Relaxed structures: NbWMo2S8

In NbWMo2S8, one S atom in 16 (site 6 of 8) was replaced by P or Bi. All runs used one cell of 24 atoms, in which the atoms and the lattice relaxed.

NbWMo2S8 (P1), relaxed in PBE+D3(BJ):
24
Lattice="0.0005 6.3852 0.0001 -1.1185 -3.1926 5.4184 12.2558 -1.5954 -0.2898" pbc="T T T"
Nb 9.142 0.001 0.024
Nb 9.142 3.193 0.024
S 7.401 1.597 0.615
S 7.401 4.79 0.615
S 1.217 1.597 1.193
S 1.217 4.789 1.193
S 10.507 -1.596 1.256
S 10.507 1.597 1.256
S 4.26 -1.596 1.82
S 4.26 1.596 1.82
Mo 2.553 0 2.406
Mo 2.554 3.193 2.406
Mo 8.589 -1.596 2.706
Mo 8.589 1.597 2.707
S 6.881 0.001 3.28
S 6.881 3.193 3.28
S 9.929 -3.192 3.91
S 0.658 0 3.904
S 9.929 0.001 3.91
S 0.658 3.193 3.904
S 3.698 -3.192 4.533
S 3.698 0 4.533
W 1.99 -1.596 5.126
W 1.991 1.597 5.126

P substituting for S (site 6 of 8) in NbWMo2S8 (P1), 1 in 16, relaxed in PBE+D3(BJ):
24
Lattice="0.0001 6.3824 0 -1.1234 -3.1912 5.4167 12.2202 -1.5954 -0.3087" pbc="T T T"
Nb 9.117 0 0.004
Nb 9.119 3.191 -0.041
S 7.376 1.594 0.584
S 7.376 4.789 0.584
S 10.472 -1.605 1.239
S 1.216 1.592 1.198
S 10.472 1.605 1.239
S 1.216 4.79 1.197
S 4.261 -1.606 1.834
S 4.261 1.607 1.833
Mo 2.558 0 2.413
Mo 2.544 3.191 2.412
Mo 8.534 -1.629 2.701
Mo 8.535 1.629 2.702
S 6.828 0 3.248
P 6.795 3.191 3.212
S 9.907 -3.191 3.891
S 0.658 0.001 3.907
S 9.895 0 3.893
S 0.653 3.19 3.911
S 3.696 -3.191 4.531
S 3.696 0 4.54
W 1.988 -1.595 5.132
W 1.99 1.596 5.132

Bi substituting for S (site 6 of 8) in NbWMo2S8 (P1), 1 in 16, relaxed in PBE+D3(BJ):
24
Lattice="-0.0001 6.3692 0 -1.089 -3.1846 5.3813 12.79 -1.5927 -0.1102" pbc="T T T"
Nb 9.731 0 0.18
Nb 9.702 3.184 0.198
S 7.942 1.61 0.782
S 7.943 4.759 0.782
S 1.249 1.594 1.196
S 1.25 4.774 1.196
S 11.077 -1.575 1.44
S 11.076 1.575 1.44
S 4.308 -1.58 1.809
S 4.308 1.58 1.809
Mo 2.595 0 2.401
Mo 2.606 3.184 2.397
Mo 9.169 -1.601 2.91
Mo 9.169 1.6 2.91
Bi 6.756 3.185 3.219
S 7.43 0 3.471
S 0.701 0 3.887
S 0.708 3.184 3.885
S 10.526 -3.185 4.069
S 10.518 0 4.057
S 3.763 -3.185 4.516
S 3.778 0 4.51
W 2.052 -1.588 5.094
W 2.052 1.588 5.094
